Relaxed structures: TmAg2In

Films of TmAg2In with (110) faces were cut to different thicknesses. Each has the bulk's composition, and bare surfaces. The in-plane lattice was held at the bulk's, and all atoms relaxed.

TmAg2In (Fm-3m), spin-polarized, relaxed in PBEsol:
{"group": "Fm-3m", "cell": {"a": 6.893}, "sites": [["Ag", "8c", 0.25, 0.25, 0.25], ["In", "4b", 0, 0, 0.5], ["Tm", "4a", 0, 0, 0]]}

TmAg2In (Fm-3m), spin-polarized, relaxed in r2SCAN:
{"group": "Fm-3m", "cell": {"a": 6.952}, "sites": [["Ag", "8c", 0.25, 0.25, 0.25], ["In", "4b", 0, 0, 0.5], ["Tm", "4a", 0, 0, 0]]}

The (110) surface of TmAg2In (Fm-3m), 9.7 Å film, spin-polarized, relaxed in PBEsol:
16
Lattice="4.8741 0 0 0 6.8931 0 0 0 20.3111" pbc="T T F"
Tm 2.437 3.447 6.113
In 2.437 0 6.448
Ag 0 1.576 6.603
Ag 0 5.317 6.603
Ag 2.437 1.844 8.667
Ag 2.437 5.049 8.667
In 0 3.447 8.93
Tm 0 0 9.101
Tm 2.437 3.447 11.21
In 2.437 0 11.381
Ag 0 1.602 11.644
Ag 0 5.291 11.644
Ag 2.437 1.871 13.708
Ag 2.437 5.022 13.708
In 0 3.447 13.863
Tm 0 0 14.198
